TaMnRh6 (P4/mmm)

The starting structure is a calculated one from the Alexandria database (agm005812712).

How was it computed?
r2SCAN: meta-GGA DFT (VASP), gave the structure
PBEsol: plane-wave DFT (Quantum ESPRESSO), relaxed for itself
MACE-MPA-0: machine-learned potential, relaxed for itself

Computing times, on virtual CPUs of a shared Intel Xeon server
Method | k-points | One run
r2SCAN (VASP) | 6×6×9 | not given
r2SCAN (GPAW) | 6×6×9 | 4.5 min on 8 CPUs
PBEsol (Quantum ESPRESSO) | 6×6×9 | not given
mBEEF (VASP) | 6×6×9 | not given
MACE-MPA-0 | n/a | under 1 s on 1 CPU
PBEsol+DMFT (w2dynamics) | 12×8×8 | not given
One run is the wall time to compute the 8-atom cell from scratch, at fixed geometry with those k-points, plus any analysis of its bands, orbitals and charges, which differs between methods. DMFT's k-points and times are for primitive cells, which can have fewer atoms, and one run covers its bands and all the iterations of its loop.

r2SCAN tends to overstate a metal's moments. The formation energy's elemental references include antiferromagnetic fcc Mn. The density of states is a broadened average over interpolated bands, and can be 20% or more from the value at the Fermi level itself. The spins were started parallel, and another order may lie lower.

What does the calculation predict?
Property | Method and value
Formation energy (eV/atom) | r2SCAN gives −0.429, PBEsol gives −0.355, MACE-MPA-0 gives −0.366
Spin moment per atom (μB) | r2SCAN gives 0.47, PBEsol gives 0.36
Volume per atom (Å³) | r2SCAN gives 14.20, PBEsol gives 13.78, MACE-MPA-0 gives 14.56
Bulk modulus (GPa) | MACE-MPA-0 gives 241
Density of states at E_F (states/eV per atom) | r2SCAN gives 0.84, PBEsol gives 0.92

It has no band gap in r2SCAN, and the states at the Fermi level are mainly Rh d. Dynamical mean-field theory (PBEsol+DMFT in w2dynamics; U = 6 eV and J = 0.76 eV on Mn d; U = 4.5 eV and J = 0.67 eV on Rh d) describes the paramagnet at 600 K. Such results depend on U and J. The paramagnet is a metal whose carriers scatter off the localised d electrons of Mn, so no mass enhancement is given. It has unscreened d moments of up to 3.7 μB.

What is known of its stability?
At 0 K, MACE-MPA-0 finds no imaginary vibration in a supercell of 64 atoms.

Where are the atoms?
The crystal is tetragonal, P4/mmm (No. 123), with a = 5.439 Å, c = 3.839 Å. Its sites are Mn 1c (1/2, 1/2, 0); Rh 2f (0, 1/2, 0), 4k (0.251, 0.251, 1/2); Ta 1a (0, 0, 0).